Relaxed structures: Hf2Ti2VN5

Biaxial strain was applied to Hf2Ti2VN5 in the (001) plane. Positive strain is tensile. Indices refer to the conventional cell of the ordered crystal (I4/mmm). The atoms and the rest of the lattice relaxed, so that the only stress is the imposed one.

Hf2Ti2VN5 (I4/mmm), -1% biaxial strain in the (001) plane, relaxed in PBEsol (Quantum ESPRESSO):
{"group": "I4/mmm", "cell": {"a": 3.033, "c": 21.637}, "sites": [["Hf", "4e", 0, 0, 0.1949], ["N", "2b", 0, 0, 0.5], ["N", "4e", 0, 0, 0.095], ["N", "4e", 0, 0, 0.3027], ["Ti", "4e", 0, 0, 0.408], ["V", "2a", 0, 0, 0]]}

Hf2Ti2VN5 (I4/mmm), +1% biaxial strain in the (001) plane, relaxed in PBEsol (Quantum ESPRESSO):
{"group": "I4/mmm", "cell": {"a": 3.095, "c": 21.459}, "sites": [["Hf", "4e", 0, 0, 0.1949], ["N", "2b", 0, 0, 0.5], ["N", "4e", 0, 0, 0.0948], ["N", "4e", 0, 0, 0.3027], ["Ti", "4e", 0, 0, 0.4077], ["V", "2a", 0, 0, 0]]}

Hf2Ti2VN5 (I4/mmm), +2% biaxial strain in the (001) plane, relaxed in PBEsol (Quantum ESPRESSO):
{"group": "I4/mmm", "cell": {"a": 3.125, "c": 21.377}, "sites": [["Hf", "4e", 0, 0, 0.1949], ["N", "2b", 0, 0, 0.5], ["N", "4e", 0, 0, 0.0947], ["N", "4e", 0, 0, 0.3027], ["Ti", "4e", 0, 0, 0.4076], ["V", "2a", 0, 0, 0]]}

Hf2Ti2VN5 (I4/mmm), +2% biaxial strain in the (001) plane, other dimensions held, relaxed in PBEsol (Quantum ESPRESSO):
{"group": "I4/mmm", "cell": {"a": 3.125, "c": 21.546}, "sites": [["Hf", "4e", 0, 0, 0.1947], ["N", "2b", 0, 0, 0.5], ["N", "4e", 0, 0, 0.0948], ["N", "4e", 0, 0, 0.3027], ["Ti", "4e", 0, 0, 0.408], ["V", "2a", 0, 0, 0]]}
